Relaxed structures: HfSSe

In a sheet of HfSSe, every Hf atom was replaced by Ti, Ge or Zr. Each began in the structure of HfSSe, and the atoms and the in-plane lattice relaxed within its symmetry.

A sheet of TiSSe, relaxed in LDA (GPAW):
9
Lattice="-8.9284 -0.0079 0 0.6365 -3.3028 0 0 0 16.0351" pbc="T T F"
Se -0.654 -1.839 6.447
Se -6.386 -2.943 6.456
S -3.81 -0.734 6.609
Ti -2.581 -2.21 8.043
Ti -5.679 -1.094 8.019
Ti -0.033 -0.006 8.048
S -4.467 -2.574 9.424
S -1.927 -0.371 9.417
Se -7.631 -1.471 9.582

A sheet of GeSSe, relaxed in LDA (GPAW):
9
Lattice="-9.1388 -0.0059 0 0.6524 -3.385 0 0 0 15.9429" pbc="T T F"
Se -0.685 -1.887 6.435
Se -6.5 -3.008 6.478
S -3.936 -0.759 6.609
Ge -2.634 -2.263 7.972
Ge -5.823 -1.122 7.996
Ge -0.028 -0.005 7.959
S -1.967 -0.379 9.327
S -4.53 -2.628 9.366
Se -7.841 -1.511 9.491

A sheet of ZrSSe, relaxed in LDA (GPAW):
9
Lattice="-9.6499 -0.0014 0 0.6906 -3.5836 0 0 0 16.1765" pbc="T T F"
Se -6.894 -3.187 6.502
Se -0.702 -1.994 6.497
S -4.119 -0.794 6.673
Zr -2.776 -2.393 8.107
Zr -6.161 -1.187 8.092
Zr -0.022 -0.004 8.107
S -4.828 -2.789 9.511
S -2.078 -0.4 9.507
Se -8.256 -1.591 9.68

A sheet of GeSSe, held on the lattice of HfSSe, relaxed in LDA (GPAW):
9
Lattice="-9.5757 0.0001 0 0.6859 -3.5588 0 0 0 16.2099" pbc="T T F"
Se -6.811 -3.158 6.664
Se -0.711 -1.983 6.652
S -4.112 -0.792 6.799
Ge -2.763 -2.378 8.127
Ge -6.094 -1.174 8.107
Ge -0.035 -0.007 8.133
S -2.073 -0.399 9.441
S -4.748 -2.761 9.45
Se -8.212 -1.583 9.59
